Relaxed structures: CsKZnSn

In CsKZnSn, one K atom in 8 was replaced by Na, Rb or Ba. All runs used one cell of 32 atoms, in which the atoms and the lattice relaxed.

CsKZnSn (Amm2), relaxed in r2SCAN:
{"group": "Amm2", "cell": {"a": 6.768, "b": 11.555, "c": 8.276}, "sites": [["Cs", "4d", 0, 0.1671, 0.9947], ["K", "4e", 0.5, 0.1643, 0.6801], ["Sn", "2a", 0, 0, 0.5815], ["Sn", "2b", 0.5, 0, 0.1115], ["Zn", "4c", 0.248, 0, 0.346]]}

CsKZnSn (Amm2), relaxed in PBEsol:
{"group": "Amm2", "cell": {"a": 6.625, "b": 11.356, "c": 8.208}, "sites": [["Cs", "4d", 0, 0.1676, 0.994], ["K", "4e", 0.5, 0.1659, 0.6817], ["Sn", "2a", 0, 0, 0.5865], ["Sn", "2b", 0.5, 0, 0.1062], ["Zn", "4c", 0.2472, 0, 0.3453]]}

Na substituting for K in CsKZnSn (Amm2), 1 in 8, relaxed in r2SCAN:
32
Lattice="6.7295 0.0583 8.3258 6.7295 -0.0583 -8.3258 0 11.4997 0.0812" pbc="T T T"
Sn 7.17 11.448 -4.779
Cs 6.808 7.606 -4.116
Cs 6.715 3.749 -4.043
Zn 5.288 -0.002 -3.126
Zn 8.61 0.021 -2.72
K 3.365 7.573 -1.57
K 10.094 3.848 -1.43
K 3.365 3.86 -1.43
K 10.094 7.74 -1.344
Sn 3.365 11.421 -1.333
Sn 6.767 5.793 -0.661
Sn 10.094 0.084 -0.602
Cs 0.186 1.956 0.141
Cs 6.544 1.956 0.141
Cs 0.048 9.625 0.064
Cs 6.681 9.625 0.064
Zn 1.645 5.686 1.28
Zn 5.084 5.686 1.28
Zn 8.394 5.779 1.334
Zn 11.794 5.779 1.334
K 3.365 9.645 2.522
K 10.094 1.97 2.699
K 10.094 9.66 2.811
Na 3.365 1.94 3.202
Sn 3.365 5.455 3.195
Sn 10.094 5.804 3.283
Sn 6.289 11.506 3.547
Cs 6.651 7.665 4.21
Cs 6.744 3.808 4.283
Zn 8.171 0.056 5.2
Zn 4.849 0.079 5.606
Sn 6.692 5.851 7.665

Na substituting for K in CsKZnSn (Amm2), 1 in 8, relaxed in PBEsol:
32
Lattice="6.5689 0.0439 8.2655 6.5689 -0.0439 -8.2655 0 11.3088 0.0621" pbc="T T T"
Sn 6.912 11.251 -4.814
Cs 6.638 7.485 -4.089
Cs 6.563 3.678 -4.006
Zn 5.139 0.01 -3.03
Zn 8.363 0.03 -2.744
K 3.284 7.487 -1.56
K 9.853 3.768 -1.452
K 3.284 3.791 -1.442
K 9.853 7.614 -1.391
Sn 3.284 11.251 -1.185
Sn 6.607 5.702 -0.709
Sn 9.853 0.083 -0.634
Cs 0.027 9.461 0.055
Cs 6.541 9.461 0.055
Cs 0.156 1.944 0.154
Cs 6.413 1.944 0.154
Zn 1.596 5.6 1.27
Zn 4.973 5.6 1.27
Zn 8.191 5.679 1.318
Zn 11.516 5.679 1.318
K 3.284 9.461 2.499
K 9.853 1.931 2.659
K 9.853 9.481 2.753
Na 3.284 1.895 3.086
Sn 3.284 5.371 3.209
Sn 9.853 5.688 3.295
Sn 6.226 11.295 3.452
Cs 6.499 7.529 4.176
Cs 6.574 3.721 4.259
Zn 7.999 0.054 5.235
Zn 4.775 0.074 5.521
Sn 6.531 5.746 7.556

Rb substituting for K in CsKZnSn (Amm2), 1 in 8, relaxed in r2SCAN:
32
Lattice="6.7861 0.0744 8.272 6.7861 -0.0744 -8.272 0 11.5818 0.1033" pbc="T T T"
Cs 6.782 9.522 -8.114
Sn 6.695 11.535 -4.708
Cs 6.789 3.81 -4.058
Cs 6.762 7.68 -4.021
Zn 8.411 11.524 -2.794
Zn 5.047 11.517 -2.733
K 3.393 3.897 -1.485
K 10.179 3.935 -1.425
K 3.393 7.718 -1.389
K 10.179 7.71 -1.436
Sn 10.179 -0.005 -1.011
Sn 3.393 11.566 -0.754
Sn 6.744 5.74 -0.608
Cs 6.809 1.876 0.015
Cs 13.549 1.876 0.015
Cs 6.79 9.596 0.158
Zn 8.451 5.784 1.315
Zn 11.907 5.784 1.315
Zn 1.707 5.828 1.354
Zn 5.079 5.828 1.354
Rb 3.393 2.004 2.646
K 10.179 1.954 2.668
K 10.179 9.73 2.703
K 3.393 9.76 2.757
Sn 10.179 5.833 3.235
Sn 3.393 5.957 3.309
Sn 6.877 11.609 3.564
Cs 6.783 3.885 4.214
Cs 6.811 7.754 4.251
Zn 5.161 11.598 5.478
Zn 8.525 11.591 5.539
Sn 6.828 5.814 7.664

Rb substituting for K in CsKZnSn (Amm2), 1 in 8, relaxed in PBEsol:
32
Lattice="6.6445 0.0481 8.2063 6.6445 -0.0481 -8.2063 0 11.3811 0.0676" pbc="T T T"
Cs 6.643 9.386 -8.08
Sn 6.575 -0.024 -4.815
Cs 6.647 3.76 -4.035
Cs 6.627 7.575 -4.002
Zn 4.955 11.33 -2.753
Zn 8.239 11.337 -2.79
K 3.322 3.801 -1.49
K 9.967 7.589 -1.457
K 9.967 3.837 -1.44
K 3.322 7.588 -1.426
Sn 9.967 -0.004 -0.939
Sn 3.322 11.364 -0.758
Sn 6.619 5.652 -0.663
Cs 6.662 1.863 0.023
Cs 13.271 1.863 0.023
Cs 6.646 9.435 0.126
Zn 1.66 5.723 1.323
Zn 4.985 5.723 1.323
Zn 8.277 5.685 1.301
Zn 11.656 5.685 1.301
K 9.967 1.921 2.624
Rb 3.322 1.959 2.609
K 9.967 9.522 2.649
K 3.322 9.547 2.687
Sn 9.967 5.718 3.251
Sn 3.322 5.825 3.296
Sn 6.714 0.024 3.392
Cs 6.642 3.808 4.171
Cs 6.662 7.624 4.204
Zn 5.05 11.385 5.416
Zn 8.334 11.378 5.454
Sn 6.67 5.7 7.543

Ba substituting for K in CsKZnSn (Amm2), 1 in 8, relaxed in r2SCAN:
32
Lattice="6.5766 -0.5644 8.4855 6.5766 0.5644 -8.4855 0 11.5634 -0.7854" pbc="T T T"
Sn 6.758 0.529 -4.951
Cs 6.455 4.35 -4.49
Cs 6.597 8.267 -4.531
Zn 8.448 0.249 -2.976
Zn 5.03 0.321 -3.028
K 3.288 7.611 -2.159
K 9.865 7.506 -1.965
Sn 3.288 11.605 -1.892
K 9.865 3.7 -1.834
K 3.288 3.776 -1.662
Sn 9.865 11.371 -1.634
Sn 6.461 5.966 -1.068
Cs 0.048 9.811 -0.635
Cs 6.528 9.811 -0.635
Cs 6.66 2.112 -0.039
Cs 13.07 2.112 -0.039
Zn 8.131 5.848 0.882
Zn 11.598 5.848 0.882
Zn 1.643 5.638 0.976
Zn 4.934 5.638 0.976
K 3.288 8.893 2.118
K 9.865 9.328 2.064
Ba 3.288 1.335 2.485
K 9.865 1.518 2.571
Sn 9.865 5.59 2.772
Sn 3.288 5.13 2.924
Sn 6.396 -0.035 3.535
Cs 6.698 3.786 3.996
Cs 6.556 7.703 3.955
Zn 4.706 -0.315 5.509
Zn 8.123 -0.244 5.458
Sn 6.692 5.402 7.417

Ba substituting for K in CsKZnSn (Amm2), 1 in 8, relaxed in PBEsol:
32
Lattice="6.439 -0.4057 8.3886 6.439 0.4057 -8.3886 0 11.3419 -0.575" pbc="T T T"
Cs 6.38 2.461 -8.379
Sn 6.605 0.366 -4.966
Cs 6.469 7.965 -4.378
Cs 6.35 4.113 -4.323
Zn 4.956 0.223 -2.972
Zn 8.229 0.188 -2.938
K 3.219 7.518 -1.978
K 9.658 3.677 -1.762
K 9.658 7.444 -1.827
K 3.219 3.764 -1.64
Sn 9.658 11.249 -1.376
Sn 3.219 0.084 -1.033
Sn 6.385 5.824 -1.001
Cs 0.03 9.59 -0.46
Cs 6.409 9.59 -0.46
Cs 6.498 2.056 0.01
Zn 1.584 5.547 1.047
Zn 4.855 5.547 1.047
Zn 7.984 5.732 1.015
Zn 11.333 5.732 1.015
K 3.219 8.822 2.178
K 9.658 9.223 2.196
Ba 3.219 1.397 2.482
K 9.658 1.603 2.588
Sn 3.219 5.112 3.014
Sn 9.658 5.538 2.966
Sn 6.273 -0.039 3.422
Cs 6.409 7.559 4.011
Cs 6.528 3.707 4.065
Zn 7.922 -0.183 5.417
Zn 4.648 -0.218 5.451
Sn 6.493 5.418 7.387
